Relaxed structures: ZrMoN2

In ZrMoN2, every Zr atom was replaced by Ti or Hf. Each began in the structure of ZrMoN2, and the atoms and the lattice relaxed within its symmetry.

TiMoN2 (P-6m2), held on the lattice of ZrMoN2, relaxed in PBEsol (VASP):
{"group": "P-6m2", "cell": {"a": 2.94, "c": 5.826}, "sites": [["Mo", "1e", "2/3", "1/3", 0], ["N", "2h", "1/3", "2/3", 0.2366], ["Ti", "1f", "2/3", "1/3", 0.5]]}
